Relaxed structures: PbCdSn2S4

Sheets with different numbers of (001) layers were taken from layered PbCdSn2S4, stacked as in the bulk. Indices refer to the conventional cell of the ordered crystal (Pm). Each sheet stands free in vacuum, and its atoms and in-plane lattice relaxed.

PbCdSn2S4 (Pm), relaxed in rVV10:
{"group": "Pm", "cell": {"a": 4.259, "b": 4.133, "c": 11.548, "beta": 95.58}, "sites": [["Cd", "1a", 0.9618, 0, 0.6202], ["Pb", "1a", 0.9335, 0, 0.1093], ["S", "1a", 0.1604, 0, 0.8495], ["S", "1a", 0.9885, 0, 0.3892], ["S", "1b", 0.3831, 0.5, 0.1463], ["S", "1b", 0.5635, 0.5, 0.6387], ["Sn", "1b", 0.4349, 0.5, 0.3818], ["Sn", "1b", 0.5743, 0.5, 0.8652]]}

A sheet of PbCdSn2S4 (Pm), 2 layers, relaxed in r2SCAN+rVV10:
16
Lattice="4.0685 0 0 0 4.1961 0 0 0 33.2097" pbc="T T F"
Sn 2.034 2.448 6.73
S 0 0.754 7.007
S 2.034 2.704 9.368
Cd 0 0.205 9.472
Sn 2.034 2.517 12.143
S 0 0.639 12.152
S 2.034 2.583 14.898
Pb 0 0.67 15.074
Sn 2.034 3.643 17.907
S 0 1.981 18.179
S 2.034 3.89 20.59
Cd 0 1.372 20.666
S 0 1.861 23.365
Sn 2.034 3.751 23.386
S 2.034 3.872 26.126
Pb 0 1.655 26.192

A sheet of PbCdSn2S4 (Pm), 2 layers, relaxed in rVV10 (doubtful: this method may have relaxed the cell to another structure than the given one):
16
Lattice="4.1579 0 0 0 4.2326 0 0 0 33.2097" pbc="T T F"
Sn 2.079 3.089 6.51
S 0 1.34 6.745
S 2.079 3.333 9.192
Cd 0 0.801 9.261
S 0 1.225 11.97
Sn 2.079 3.113 12.008
S 2.079 3.207 14.908
Pb 0 1.061 14.956
Sn 2.079 3.205 18.003
S 0 1.36 18.155
Cd 0 0.827 20.773
S 2.079 3.368 20.76
S 0 1.265 23.539
Sn 2.079 3.22 23.604
Pb 0 1.109 26.443
S 2.079 3.325 26.429
